Computed properties of TaNbTiN3 (P-62c)

TaNbTiN3 was derived from TaNbRuN3 (P-6; itself made from TaN by substitution) by replacing Ru by Ti, then rearranging the Ti and Ta atoms into a pattern of space group P-62c.

Structure relaxed by PBEsol in the program VASP. Relaxed separately: the machine-learned potential PET-OMat-S.

Computing times, on virtual CPUs of a shared server
Method | k-points | One run
PBEsol (VASP) | 7×7×5 | 3.5 min on 1 CPU
rSCAN (VASP) | 7×7×5 | 4.5 min on 2 CPUs
PET-OMat-S | n/a | under 1 s on 1 CPU
One run is the wall time to compute the 12-atom cell from scratch, at fixed geometry with those k-points, plus any analysis of its bands, orbitals and charges, which differs between methods.

The density of states is a broadened average over interpolated bands, and can be 20% or more from the value at the Fermi level itself. The k-mesh alone can make changes of about 3% in the density of states, so its trend here is hardly resolved.

data_TaNbTiN3
_symmetry_space_group_name_H-M 'P-62c'
_symmetry_Int_Tables_number 190
_cell_length_a 5.142
_cell_length_b 5.142
_cell_length_c 5.686
_cell_angle_alpha 90
_cell_angle_beta 90
_cell_angle_gamma 120
loop_
_atom_site_label
_atom_site_fract_x
_atom_site_fract_y
_atom_site_fract_z
N1 0 0.3951 0
Nb1 0 0 0
Ti1 0.6667 0.3333 0.25
Ta1 0.3333 0.6667 0.25

Property | PBEsol | PET-OMat-S
Formation energy (eV/atom) | −1.501 | −1.289
Volume per atom (Å³) | 10.85 | 11.20
Bulk modulus (GPa) | n/a | 272
Density of states within 0.4 eV of E_F (states/eV per atom) | 0.25 | n/a

It has no band gap in PBEsol, and the states at the Fermi level are mainly Ti d, Nb d and Ta d.

At 0 K, PET-OMat-S finds no imaginary vibration in a supercell of 48 atoms.